Crystal record: Cs2SbNbO6 (P4/mmm)

Cs2SbNbO6 was modelled from K2TaNbO6 (P4/mmm; itself made from KNbO3 by substitution) by replacing Ta by Sb, then replacing K by Cs.

How was it computed?
The geometry is from PBEsol (Quantum ESPRESSO, 45 Ry cutoff) under symmetry constraints. Values from the machine-learned potential MACE-MPA-0 and PBE (VASP) follow a separate relaxation.

Computing times, on virtual CPUs of a shared server
Method | k-points | One run
PBEsol (Quantum ESPRESSO) | 7×7×3 | 2.8 min on 2 CPUs
PBE (VASP) | 7×7×3 | not given
SCAN (VASP) | 7×7×3 | not given
MACE-MPA-0 | n/a | under 1 s on 1 CPU
One run is the wall time to compute the 10-atom cell from scratch, at fixed geometry with those k-points, plus any analysis of its bands, orbitals and charges, which differs between methods.

A machine-learned potential finds that this structure, once disturbed, distorts and gains at least 29 meV per atom.

Where are the atoms?
The crystal is tetragonal (P4/mmm). Its primitive cell in extended XYZ format, in Å:
10
Lattice="4.1123 0 0 0 4.1123 0 0 0 8.2001" pbc="T T T"
O 0 2.056 0
O 2.056 0 0
O 2.056 2.056 6.178
O 0 2.056 4.1
O 2.056 0 4.1
O 2.056 2.056 2.022
Cs 0 0 6.163
Cs 0 0 2.037
Nb 2.056 2.056 0
Sb 2.056 2.056 4.1

Nb has 6 O at 2.02 to 2.06 Å; Sb has 6 O at 2.06 to 2.08 Å.

What does the calculation predict?
Method | Formation energy (eV/atom) | Volume per atom (Å³) | Bulk modulus (GPa) | Highest TO phonon at Γ (cm⁻¹)
PBEsol | −1.868 | 13.87 | n/a | 605
MACE-MPA-0 | −1.867 | 14.62 | 126 | 586
PBE | −1.748 | 14.41 | n/a | n/a

It has no band gap in PBEsol.

What is known of its stability?
At 0 K, PBEsol finds it unstable, with imaginary vibration at the zone centre (down to 332i cm⁻¹).